Relaxed structures: FeNiPt6

In FeNiPt6, every Fe atom was replaced by Mn, Co, Cu or Ru. Each began in the structure of FeNiPt6, and the atoms and the lattice relaxed within its symmetry.

MnNiPt6 (I4/mmm), spin-polarized, relaxed in PBEsol (VASP):
{"group": "I4/mmm", "cell": {"a": 3.86, "c": 15.177}, "sites": [["Mn", "2a", 0, 0, 0], ["Ni", "2b", 0, 0, 0.5], ["Pt", "4e", 0, 0, 0.2517], ["Pt", "8g", 0, 0.5, 0.1162]]}

CoNiPt6 (I4/mmm), spin-polarized, relaxed in PBEsol (VASP):
{"group": "I4/mmm", "cell": {"a": 3.845, "c": 15.128}, "sites": [["Co", "2a", 0, 0, 0], ["Ni", "2b", 0, 0, 0.5], ["Pt", "4e", 0, 0, 0.2511], ["Pt", "8g", 0, 0.5, 0.1153]]}

CuNiPt6 (I4/mmm), relaxed in PBEsol (VASP):
{"group": "I4/mmm", "cell": {"a": 3.871, "c": 14.943}, "sites": [["Cu", "2a", 0, 0, 0], ["Ni", "2b", 0, 0, 0.5], ["Pt", "4e", 0, 0, 0.2516], ["Pt", "8g", 0, 0.5, 0.1162]]}

RuNiPt6 (I4/mmm), relaxed in PBEsol (VASP):
{"group": "I4/mmm", "cell": {"a": 3.831, "c": 15.558}, "sites": [["Ni", "2b", 0, 0, 0.5], ["Pt", "4e", 0, 0, 0.2493], ["Pt", "8g", 0, 0.5, 0.1181], ["Ru", "2a", 0, 0, 0]]}
